Relaxed structures: Y2SnC

Films of Y2SnC with (11-20) faces were cut to different thicknesses. Each has the bulk's composition, and bare surfaces. Indices refer to the conventional cell of the ordered crystal (P63/mmc). The in-plane lattice was held at the bulk's, and all atoms relaxed.

The (11-20) surface of Y2SnC (P63/mmc), 3.6 Å film, relaxed in r2SCAN:
16
Lattice="15.6975 0 0 0 6.3038 0 0 0 14.7924" pbc="T T F"
Y 1.351 1.635 6.495
Y 6.498 1.635 6.495
Y 9.2 4.669 6.495
Y 14.347 4.669 6.495
Sn 11.773 2.84 7.032
Sn 3.924 3.464 7.032
C 0 0 7.301
C 7.849 0 7.301
C 0 3.152 7.492
C 7.849 3.152 7.492
Sn 3.924 0.312 7.761
Sn 11.773 5.992 7.761
Y 9.2 1.517 8.298
Y 14.347 1.517 8.298
Y 1.351 4.787 8.298
Y 6.498 4.787 8.298

The (11-20) surface of Y2SnC (P63/mmc), 3.6 Å film, relaxed in PBEsol:
16
Lattice="15.6788 0 0 0 6.2083 0 0 0 14.7924" pbc="T T F"
Y 1.348 1.605 6.49
Y 6.491 1.605 6.49
Y 9.188 4.604 6.49
Y 14.331 4.604 6.49
Sn 11.759 2.815 7.051
Sn 3.92 3.394 7.051
C 0 0 7.312
C 7.839 0 7.312
C 0 3.104 7.48
C 7.839 3.104 7.48
Sn 3.92 0.289 7.741
Sn 11.759 5.919 7.741
Y 9.188 1.5 8.302
Y 14.331 1.5 8.302
Y 1.348 4.709 8.302
Y 6.491 4.709 8.302

The (11-20) surface of Y2SnC (P63/mmc), 5.4 Å film, relaxed in r2SCAN:
24
Lattice="15.6975 0 0 0 6.3038 0 0 0 16.5847" pbc="T T F"
Y 1.282 1.263 6.553
Y 6.567 1.263 6.553
Y 9.13 5.041 6.553
Y 14.416 5.041 6.553
C 0 3.152 6.742
C 7.849 3.152 6.742
Sn 11.773 0.536 6.785
Sn 3.924 5.768 6.785
C 0 0 8.292
C 7.849 0 8.292
Sn 3.924 2.07 8.292
Y 9.272 2.055 8.292
Y 14.274 2.055 8.292
Y 1.423 4.248 8.292
Y 6.425 4.248 8.292
Sn 11.773 4.234 8.292
Sn 11.773 0.536 9.799
C 0 3.152 9.843
C 7.849 3.152 9.843
Sn 3.924 5.768 9.799
Y 1.282 1.263 10.032
Y 6.567 1.263 10.032
Y 9.13 5.041 10.032
Y 14.416 5.041 10.032

The (11-20) surface of Y2SnC (P63/mmc), 5.4 Å film, relaxed in PBEsol:
24
Lattice="15.6788 0 0 0 6.2083 0 0 0 16.5847" pbc="T T F"
Y 1.287 1.223 6.575
Y 6.552 1.223 6.575
Y 9.126 4.986 6.575
Y 14.392 4.986 6.575
Sn 11.759 0.57 6.81
C 0 3.104 6.765
C 7.839 3.104 6.765
Sn 3.92 5.639 6.81
C 0 0 8.292
C 7.839 0 8.292
Y 9.256 2.03 8.292
Y 14.262 2.03 8.292
Sn 3.92 2.076 8.292
Sn 11.759 4.132 8.292
Y 1.417 4.178 8.292
Y 6.423 4.178 8.292
Sn 11.759 0.57 9.775
C 0 3.104 9.82
C 7.839 3.104 9.82
Sn 3.92 5.639 9.775
Y 1.287 1.223 10.01
Y 6.552 1.223 10.01
Y 9.126 4.986 10.01
Y 14.392 4.986 10.01

The (11-20) surface of Y2SnC (P63/mmc), 7.2 Å film, relaxed in r2SCAN:
32
Lattice="15.6975 0 0 0 6.3038 0 0 0 18.3771" pbc="T T F"
Y 1.287 1.281 6.539
Y 6.562 1.281 6.539
Y 9.136 5.023 6.539
Y 14.41 5.023 6.539
C 0 3.152 6.917
C 7.849 3.152 6.917
Sn 11.773 0.488 7.169
Sn 3.924 5.816 7.169
C 0 0 8.008
C 7.849 0 8.008
Sn 3.924 2.353 8.101
Sn 11.773 3.951 8.101
Y 9.237 1.999 8.338
Y 14.309 1.999 8.338
Y 1.388 4.304 8.338
Y 6.461 4.304 8.338
Y 1.388 1.152 10.039
Y 6.461 1.152 10.039
Y 9.237 5.151 10.039
Y 14.309 5.151 10.039
Sn 11.773 0.799 10.276
Sn 3.924 5.505 10.276
C 0 3.152 10.369
C 7.849 3.152 10.369
Sn 3.924 2.664 11.209
Sn 11.773 3.639 11.209
C 0 0 11.46
C 7.849 0 11.46
Y 9.136 1.871 11.838
Y 14.41 1.871 11.838
Y 1.287 4.433 11.838
Y 6.562 4.433 11.838

The (11-20) surface of Y2SnC (P63/mmc), 7.2 Å film, relaxed in PBEsol:
32
Lattice="15.6788 0 0 0 6.2083 0 0 0 18.3771" pbc="T T F"
Y 1.273 1.251 6.555
Y 6.567 1.251 6.555
Y 9.112 4.957 6.555
Y 14.406 4.957 6.555
C 0 3.104 6.96
C 7.839 3.104 6.96
Sn 11.759 0.5 7.228
Sn 3.92 5.708 7.228
C 0 0 8.028
C 7.839 0 8.028
Sn 3.92 2.377 8.075
Sn 11.759 3.831 8.075
Y 9.217 1.971 8.382
Y 14.302 1.971 8.382
Y 1.377 4.238 8.382
Y 6.462 4.238 8.382
Y 1.377 1.134 9.995
Y 6.462 1.134 9.995
Y 9.217 5.075 9.995
Y 14.302 5.075 9.995
Sn 11.759 0.727 10.302
C 0 3.104 10.349
C 7.839 3.104 10.349
Sn 3.92 5.482 10.302
Sn 3.92 2.604 11.149
Sn 11.759 3.604 11.149
C 0 0 11.417
C 7.839 0 11.417
Y 9.112 1.853 11.822
Y 14.406 1.853 11.822
Y 1.273 4.355 11.822
Y 6.567 4.355 11.822

The (11-20) surface of Y2SnC (P63/mmc), 9.0 Å film, relaxed in r2SCAN:
40
Lattice="15.6975 0 0 0 6.3038 0 0 0 20.1694" pbc="T T F"
Y 1.308 1.249 6.528
Y 6.541 1.249 6.528
Y 9.156 5.055 6.528
Y 14.39 5.055 6.528
Sn 11.773 0.55 6.76
C 0 3.152 6.761
C 7.849 3.152 6.761
Sn 3.924 5.754 6.76
C 0 0 8.134
C 7.849 0 8.134
Y 9.255 2.069 8.248
Y 14.292 2.069 8.248
Y 1.406 4.235 8.248
Y 6.443 4.235 8.248
Sn 3.924 2 8.402
Sn 11.773 4.304 8.402
Sn 11.773 0.798 10.085
Y 1.274 1.095 10.085
Y 6.575 1.095 10.085
C 0 3.152 10.085
C 7.849 3.152 10.085
Y 9.123 5.209 10.085
Y 14.424 5.209 10.085
Sn 3.924 5.506 10.085
Sn 3.924 2 11.767
Sn 11.773 4.304 11.767
Y 9.255 2.069 11.921
Y 14.292 2.069 11.921
Y 1.406 4.235 11.921
Y 6.443 4.235 11.921
C 0 0 12.036
C 7.849 0 12.036
Sn 11.773 0.55 13.41
C 0 3.152 13.408
C 7.849 3.152 13.408
Sn 3.924 5.754 13.41
Y 1.308 1.249 13.641
Y 6.541 1.249 13.641
Y 9.156 5.055 13.641
Y 14.39 5.055 13.641

The (11-20) surface of Y2SnC (P63/mmc), 9.0 Å film, relaxed in PBEsol:
40
Lattice="15.6788 0 0 0 6.2083 0 0 0 20.1694" pbc="T T F"
Y 1.311 1.218 6.573
Y 6.528 1.218 6.573
Y 9.151 4.99 6.573
Y 14.367 4.99 6.573
C 0 3.104 6.783
C 7.839 3.104 6.783
Sn 11.759 0.566 6.932
Sn 3.92 5.642 6.932
C 0 0 8.156
C 7.839 0 8.156
Y 9.216 2.042 8.292
Y 14.303 2.042 8.292
Y 1.376 4.166 8.292
Y 6.463 4.166 8.292
Sn 3.92 2.086 8.44
Sn 11.759 4.122 8.44
Sn 11.759 0.903 10.085
Y 1.303 1.051 10.085
Y 6.536 1.051 10.085
C 0 3.104 10.085
C 7.839 3.104 10.085
Y 9.142 5.157 10.085
Y 14.376 5.157 10.085
Sn 3.92 5.305 10.085
Sn 3.92 2.086 11.729
Sn 11.759 4.122 11.729
Y 9.216 2.042 11.878
Y 14.303 2.042 11.878
Y 1.376 4.166 11.878
Y 6.463 4.166 11.878
C 0 0 12.013
C 7.839 0 12.013
Sn 11.759 0.566 13.237
Sn 3.92 5.642 13.237
C 0 3.104 13.387
C 7.839 3.104 13.387
Y 1.311 1.218 13.596
Y 6.528 1.218 13.596
Y 9.151 4.99 13.596
Y 14.367 4.99 13.596

The (11-20) surface of Y2SnC (P63/mmc), 9.0 Å film, relaxed in r2SCAN+SOC:
40
Lattice="15.6851 0 0 0 6.3046 0 0 0 20.1694" pbc="T T F"
Y 1.306 1.25 6.527
Y 6.536 1.25 6.527
Y 9.149 5.055 6.527
Y 14.379 5.055 6.527
Sn 11.764 0.551 6.756
C 0 3.152 6.762
C 7.843 3.152 6.762
Sn 3.921 5.753 6.756
C 0 0 8.134
C 7.843 0 8.134
Y 9.249 2.069 8.248
Y 14.279 2.069 8.248
Y 1.406 4.235 8.248
Y 6.436 4.235 8.248
Sn 3.921 1.997 8.397
Sn 11.764 4.307 8.397
Sn 11.764 0.796 10.085
Y 1.274 1.096 10.085
Y 6.569 1.096 10.085
C 0 3.152 10.085
C 7.843 3.152 10.085
Y 9.116 5.209 10.085
Y 14.411 5.209 10.085
Sn 3.921 5.509 10.085
Sn 3.921 1.997 11.773
Sn 11.764 4.307 11.773
Y 9.249 2.069 11.921
Y 14.279 2.069 11.921
Y 1.406 4.235 11.921
Y 6.436 4.235 11.921
C 0 0 12.035
C 7.843 0 12.035
Sn 11.764 0.551 13.414
C 0 3.152 13.408
C 7.843 3.152 13.408
Sn 3.921 5.753 13.414
Y 1.306 1.25 13.642
Y 6.536 1.25 13.642
Y 9.149 5.055 13.642
Y 14.379 5.055 13.642
